Crystal record: Mg10ZnPb (P-62m)

This crystal was modelled from Mg10CdPb (P-62m; itself made from Mg5In by substitution) by replacing Cd by Zn.

Structure relaxed by PBEsol in the program VASP. Relaxed separately: the machine-learned potential PET-OMat-S.

Computing times, on virtual CPUs of a shared server
Method | k-points | One run
PBEsol (VASP) | 7×7×3 | 2 min on 1 CPU
PET-OMat-S | n/a | under 1 s on 1 CPU
One run is the wall time to compute the 12-atom cell from scratch, at fixed geometry with those k-points, plus any analysis of its bands, orbitals and charges, which differs between methods.

The density of states is a broadened average over interpolated bands, and can be 20% or more from the value at the Fermi level itself.

The crystal is hexagonal (P-62m). Its primitive cell in POSCAR format:
Mg10ZnPb
1.0
5.4965 0 0
-2.7482 4.7601 0
0 0 10.1238
Mg Zn Pb
10 1 1
Direct
0 0.6721 0.7396
0.3333 0.6667 0
0.6721 0 0.7396
0.6667 0.3333 0
0.3279 0.3279 0.7396
0 0.6721 0.2604
0.3333 0.6667 0.5
0.6721 0 0.2604
0.6667 0.3333 0.5
0.3279 0.3279 0.2604
0 0 0.5
0 0 0

Method | Formation energy (eV/atom) | Volume per atom (Å³) | Bulk modulus (GPa) | Density of states within 0.4 eV of E_F (states/eV per atom)
PBEsol | −0.012 | 22.07 | n/a | 0.39
PET-OMat-S | −0.006 | 22.60 | 34 | n/a

It has no band gap in PBEsol, and the states at the Fermi level are mainly Mg p and Mg s.

At 0 K, PET-OMat-S finds no imaginary vibration in a supercell of 48 atoms.